Relaxed structures: La4Cu2O

One point defect at a time was put into La4Cu2O: O vacancy; La vacancy (next to 1 Cu and 1 O). The perfect cell has 35 atoms. Its lattice was held, and the atoms relaxed.

La4Cu2O (I4/mmm), relaxed in r2SCAN:
{"group": "I4/mmm", "cell": {"a": 4.992, "c": 14.358}, "sites": [["Cu", "4e", 0, 0, 0.3817], ["La", "4c", 0, 0.5, 0], ["La", "4e", 0, 0, 0.1903], ["O", "2a", 0, 0, 0]]}

La4Cu2O (I4/mmm), relaxed in r2SCAN+D4:
{"group": "I4/mmm", "cell": {"a": 4.974, "c": 14.324}, "sites": [["Cu", "4e", 0, 0, 0.3815], ["La", "4c", 0, 0.5, 0], ["La", "4e", 0, 0, 0.1904], ["O", "2a", 0, 0, 0]]}

A neutral O vacancy in La4Cu2O (I4/mmm), 35-atom cell, relaxed in r2SCAN:
{"group": "I4/m", "cell": {"a": 11.162, "c": 14.358}, "sites": [["Cu", "4e", 0, 0, 0.3839], ["Cu", "16i", 0.098, 0.6997, 0.1187], ["La", "4c", 0, 0.5, 0], ["La", "4e", 0, 0, 0.1986], ["La", "8h", 0.0991, 0.2002, 0], ["La", "8h", 0.0996, 0.2017, 0.5], ["La", "16i", 0.1022, 0.6982, 0.3106], ["O", "8h", 0.1018, 0.6999, 0.5]]}

A neutral O vacancy in La4Cu2O (I4/mmm), 35-atom cell, relaxed in PBEsol:
{"group": "I4/m", "cell": {"a": 10.985, "c": 14.221}, "sites": [["Cu", "4e", 0, 0, 0.3838], ["Cu", "16i", 0.0973, 0.7004, 0.1208], ["La", "4c", 0, 0.5, 0], ["La", "4e", 0, 0, 0.1971], ["La", "8h", 0.0981, 0.1982, 0], ["La", "8h", 0.0998, 0.2027, 0.5], ["La", "16i", 0.1032, 0.6977, 0.3138], ["O", "8h", 0.1029, 0.6995, 0.5]]}

A neutral O vacancy in La4Cu2O (I4/mmm), 35-atom cell, relaxed in r2SCAN+D4:
{"group": "I4/m", "cell": {"a": 11.123, "c": 14.324}, "sites": [["Cu", "4e", 0, 0, 0.3836], ["Cu", "16i", 0.0981, 0.6998, 0.119], ["La", "4c", 0, 0.5, 0], ["La", "4e", 0, 0, 0.1984], ["La", "8h", 0.0988, 0.1997, 0], ["La", "8h", 0.0997, 0.2018, 0.5], ["La", "16i", 0.1023, 0.6982, 0.3106], ["O", "8h", 0.1019, 0.6998, 0.5]]}

A neutral La vacancy (next to 1 Cu and 1 O) in La4Cu2O (I4/mmm), 35-atom cell, relaxed in r2SCAN:
{"group": "I4", "cell": {"a": 11.162, "c": 14.358}, "sites": [["Cu", "2a", 0, 0, 0.0268], ["Cu", "2a", 0, 0, 0.7777], ["Cu", "8c", 0.1008, 0.6722, 0.2819], ["Cu", "8c", 0.1035, 0.7086, 0.5165], ["La", "2a", 0, 0, 0.5871], ["La", "4b", 0, 0.5, 0.4182], ["La", "8c", 0.0859, 0.6925, 0.7098], ["La", "8c", 0.0977, 0.1979, 0.3874], ["La", "8c", 0.0985, 0.2002, 0.8979], ["La", "8c", 0.1096, 0.7207, 0.0904], ["O", "2a", 0, 0, 0.4119], ["O", "8c", 0.105, 0.6987, 0.9029]]}

A neutral La vacancy (next to 1 Cu and 1 O) in La4Cu2O (I4/mmm), 35-atom cell, relaxed in PBEsol:
{"group": "I4", "cell": {"a": 10.985, "c": 14.221}, "sites": [["Cu", "2a", 0, 0, 0.0282], ["Cu", "2a", 0, 0, 0.7764], ["Cu", "8c", 0.0984, 0.67, 0.281], ["Cu", "8c", 0.1032, 0.7135, 0.5177], ["La", "2a", 0, 0, 0.5843], ["La", "4b", 0, 0.5, 0.4216], ["La", "8c", 0.0844, 0.6909, 0.7122], ["La", "8c", 0.0981, 0.1979, 0.3855], ["La", "8c", 0.0987, 0.1998, 0.8982], ["La", "8c", 0.1116, 0.7229, 0.0886], ["O", "2a", 0, 0, 0.4094], ["O", "8c", 0.1042, 0.6982, 0.9033]]}

A neutral La vacancy (next to 1 Cu and 1 O) in La4Cu2O (I4/mmm), 35-atom cell, relaxed in r2SCAN+D4:
{"group": "I4", "cell": {"a": 11.123, "c": 14.324}, "sites": [["Cu", "2a", 0, 0, 0.0283], ["Cu", "2a", 0, 0, 0.7772], ["Cu", "8c", 0.1011, 0.6722, 0.2819], ["Cu", "8c", 0.1035, 0.709, 0.5166], ["La", "2a", 0, 0, 0.5869], ["La", "4b", 0, 0.5, 0.4185], ["La", "8c", 0.086, 0.6926, 0.7096], ["La", "8c", 0.0977, 0.1978, 0.3869], ["La", "8c", 0.0984, 0.2, 0.8981], ["La", "8c", 0.1096, 0.7208, 0.0907], ["O", "2a", 0, 0, 0.4113], ["O", "8c", 0.1049, 0.6987, 0.9029]]}
